Relaxed structures: SnBr2

Films of SnBr2 were cut with (0001), (10-10) or (10-11) faces. Each has the bulk's composition, and bare surfaces. The in-plane lattice was held at the bulk's, and all atoms relaxed.

SnBr2 (P63/m), relaxed in r2SCAN:
{"group": "P6_3/m", "cell": {"a": 12.773, "c": 4.339}, "sites": [["Br", "6h", 0.0032, 0.2442, 0.75], ["Br", "6h", 0.1341, 0.6144, 0.75], ["Sn", "6h", 0.0942, 0.4103, 0.25]]}

SnBr2 (P63/m), relaxed in PBEsol:
{"group": "P6_3/m", "cell": {"a": 12.193, "c": 4.283}, "sites": [["Br", "6h", 0.0038, 0.24, 0.75], ["Br", "6h", 0.1375, 0.618, 0.75], ["Sn", "6h", 0.1121, 0.4162, 0.25]]}

SnBr2 (P63/m), relaxed in HSE06:
{"group": "P6_3/m", "cell": {"a": 13.175, "c": 4.337}, "sites": [["Br", "6h", 0.0086, 0.7557, 0.25], ["Br", "6h", 0.1327, 0.6067, 0.75], ["Sn", "6h", 0.0815, 0.4057, 0.25]]}

The (0001) surface of SnBr2 (P63/m), 8.8 Å film, relaxed in r2SCAN:
36
Lattice="12.7904 0 0 -6.3952 11.0768 0 0 0 19.5671" pbc="T T F"
Br -1.598 3.196 6.07
Br 4.426 8.095 6.07
Br -2.829 10.862 6.07
Br 1.406 5.654 6.627
Br -2.202 7.032 6.627
Br 0.795 9.468 6.627
Sn 8.676 2.121 6.991
Sn 3.894 2.503 6.991
Sn 6.615 6.453 6.991
Sn -0.975 4.961 8.039
Sn 2.587 7.752 8.039
Sn -1.611 9.441 8.039
Br 9.833 0.535 8.652
Br 5.779 1.494 8.677
Br 1.942 2.294 8.652
Br 8.607 4.258 8.677
Br 4.799 5.325 8.677
Br 7.411 8.248 8.652
Br -1.016 2.828 10.915
Br 1.596 5.752 10.891
Br -2.212 6.819 10.891
Br 4.453 8.783 10.915
Br 0.616 9.583 10.891
Br -3.438 10.542 10.915
Sn 8.007 1.636 11.528
Sn 3.808 3.325 11.528
Sn 7.37 6.116 11.528
Sn -0.22 4.624 12.577
Sn 2.501 8.574 12.577
Sn -2.281 8.956 12.577
Br 5.6 1.609 12.94
Br 8.597 4.045 12.94
Br 4.989 5.423 12.94
Br 9.224 0.214 13.497
Br 1.969 2.981 13.497
Br 7.993 7.881 13.497

The (0001) surface of SnBr2 (P63/m), 8.8 Å film, relaxed in PBEsol:
36
Lattice="12.1976 0 0 -6.0988 10.5634 0 0 0 19.5671" pbc="T T F"
Br -1.543 2.786 6.151
Br 4.457 7.834 6.151
Br -2.915 10.506 6.151
Br 1.47 5.402 6.578
Br -2.156 6.59 6.578
Br 0.686 9.135 6.578
Sn 8.091 1.794 7.094
Sn 3.608 2.66 7.094
Sn 6.598 6.109 7.094
Sn -0.779 4.549 8.072
Sn 2.549 7.614 8.072
Sn -1.769 8.964 8.072
Br 9.362 0.226 8.75
Br 5.461 1.46 8.777
Br 1.613 2.342 8.75
Br 8.203 3.999 8.777
Br 4.633 5.104 8.777
Br 7.321 7.995 8.75
Br -1.222 2.568 10.817
Br 1.466 5.459 10.791
Br -2.104 6.564 10.791
Br 4.486 8.221 10.817
Br 0.638 9.103 10.791
Br -3.264 10.338 10.817
Sn 7.868 1.6 11.495
Sn 3.55 2.95 11.495
Sn 6.878 6.014 11.495
Sn -0.5 4.454 12.473
Sn 2.491 7.904 12.473
Sn -1.992 8.769 12.473
Br 5.413 1.428 12.99
Br 8.254 3.974 12.99
Br 4.629 5.162 12.99
Br 9.013 0.057 13.416
Br 1.642 2.729 13.416
Br 7.641 7.777 13.416

The (10-10) surface of SnBr2 (P63/m), 14.3 Å film, relaxed in r2SCAN:
24
Lattice="4.3332 0 0 0 12.7904 0 0 0 26.6603" pbc="T T F"
Br 1.083 0.545 6.393
Sn 3.25 11.14 6.893
Br 1.083 9.447 7.719
Br 3.25 3.323 7.751
Sn 1.083 1.873 8.82
Br 3.25 12.162 9.38
Br 1.083 4.871 10.495
Br 3.25 7.955 10.471
Sn 1.083 9.606 11.288
Br 3.25 2.219 12.07
Sn 3.25 4.979 12.345
Br 3.25 11.178 13.108
Br 1.083 8.007 13.552
Sn 1.083 1.416 14.316
Br 1.083 4.176 14.591
Sn 3.25 9.579 15.373
Br 3.25 1.524 16.166
Br 1.083 11.231 16.189
Br 1.083 7.024 17.28
Sn 3.25 4.522 17.84
Br 1.083 3.072 18.91
Br 3.25 9.739 18.941
Sn 1.083 8.045 19.768
Br 3.25 5.85 20.268

The (10-10) surface of SnBr2 (P63/m), 14.3 Å film, relaxed in PBEsol:
24
Lattice="4.2791 0 0 0 12.1976 0 0 0 26.6603" pbc="T T F"
Br 1.07 0.544 6.681
Sn 3.209 10.67 7.089
Br 3.209 3.25 8.003
Br 1.07 8.952 7.977
Sn 1.07 1.896 9.209
Br 3.209 11.601 9.626
Br 3.209 7.562 10.549
Br 1.07 4.71 10.596
Sn 1.07 9.299 11.239
Br 3.209 2.11 12.086
Sn 3.209 4.95 12.479
Br 3.209 10.707 13.122
Br 1.07 7.59 13.538
Sn 1.07 1.148 14.182
Br 1.07 3.988 14.574
Sn 3.209 8.998 15.421
Br 3.209 1.389 16.065
Br 1.07 10.735 16.111
Br 1.07 6.695 17.034
Sn 3.209 4.203 17.451
Br 1.07 2.849 18.657
Br 3.209 9.344 18.683
Sn 1.07 7.626 19.572
Br 3.209 5.555 19.979

The (10-10) surface of SnBr2 (P63/m), 14.3 Å film, relaxed in HSE06:
24
Lattice="4.337 0 0 0 13.1802 0 0 0 26.6603" pbc="T T F"
Br 1.084 0.498 6.199
Sn 3.253 11.498 6.825
Br 3.253 3.34 7.506
Br 1.084 9.836 7.701
Sn 1.084 1.887 8.572
Br 3.253 12.636 9.25
Br 1.084 4.882 10.422
Br 3.253 8.133 10.519
Sn 1.084 9.799 11.317
Br 3.253 2.261 12.112
Sn 3.253 5.004 12.269
Br 3.253 11.456 13.034
Br 1.084 8.314 13.626
Sn 1.084 1.586 14.391
Br 1.084 4.329 14.548
Sn 3.253 9.971 15.344
Br 1.084 11.637 16.141
Br 3.253 1.708 16.238
Br 1.084 7.134 17.41
Sn 3.253 4.703 18.088
Br 3.253 9.934 18.96
Br 1.084 3.25 19.154
Sn 1.084 8.272 19.835
Br 3.253 6.092 20.461

The (10-11) surface of SnBr2 (P63/m), 8.1 Å film, relaxed in r2SCAN:
36
Lattice="12.7904 0 0 -6.3952 11.8921 0 0 0 20.9488" pbc="T T F"
Br 7.027 7.109 6.394
Br 9.207 3.864 6.531
Br -1.877 7.208 6.968
Sn -0.878 3.72 7.184
Sn 4.598 5.982 7.219
Br 1.445 11.409 7.261
Br 5.832 3.648 7.72
Br 11.451 1.053 7.792
Br 3.271 0.458 7.856
Sn 8.872 6.075 8.215
Br 2.155 4.176 8.375
Sn -1.256 10.246 8.637
Sn 8.909 1.207 8.96
Sn 3.855 2.419 9.645
Br -1.477 4.416 9.648
Br 4.953 6.912 9.697
Br -3.403 9.244 10.241
Br 0.486 8.385 10.286
Br 5.91 0.09 10.662
Br 3.403 11.123 10.708
Br 1.443 1.563 11.252
Br 7.872 4.059 11.301
Sn 2.54 6.055 11.304
Sn -2.514 7.268 11.989
Sn 1.256 10.121 12.312
Br 4.24 4.299 12.574
Sn 10.314 2.4 12.734
Br 3.125 8.016 13.093
Br 0.563 4.827 13.229
Br 7.735 7.421 13.157
Sn 1.797 2.493 13.73
Br -1.445 8.957 13.688
Sn 7.273 4.755 13.765
Br 8.272 1.267 13.981
Br 9.979 4.611 14.418
Br -0.632 1.366 14.554

The (10-11) surface of SnBr2 (P63/m), 8.1 Å film, relaxed in PBEsol:
36
Lattice="12.1976 0 0 -6.0988 11.3971 0 0 0 20.9488" pbc="T T F"
Br 8.773 3.73 6.265
Br 6.783 7.281 6.646
Sn -0.782 3.718 7.01
Br -1.471 6.709 7.087
Br 1.252 10.776 7.322
Br 10.89 0.908 7.398
Sn 4.376 6.087 7.447
Br 3.17 0.461 7.63
Br 5.68 3.775 7.866
Sn 8.44 5.813 8.323
Br 2.007 4.317 8.469
Sn -1.142 9.754 8.562
Sn 8.557 1.462 8.653
Sn 3.645 2.286 9.607
Br -1.54 3.896 9.581
Br 4.798 6.9 9.961
Br -3.337 8.259 10.153
Br 0.64 8.045 10.258
Br 5.459 0.077 10.691
Br 3.337 11.26 10.796
Br 1.3 1.222 10.987
Sn 2.454 5.836 11.342
Br 7.639 4.226 11.368
Sn -2.458 6.66 12.295
Sn 1.142 9.765 12.387
Br 4.092 3.805 12.48
Sn 9.856 2.309 12.625
Br 0.419 4.347 13.083
Br 2.929 7.661 13.319
Sn 1.723 2.035 13.502
Br 7.406 7.214 13.551
Br -1.252 8.743 13.627
Br 7.57 1.413 13.862
Sn 6.881 4.404 13.939
Br 11.513 0.841 14.303
Br 9.524 4.392 14.684
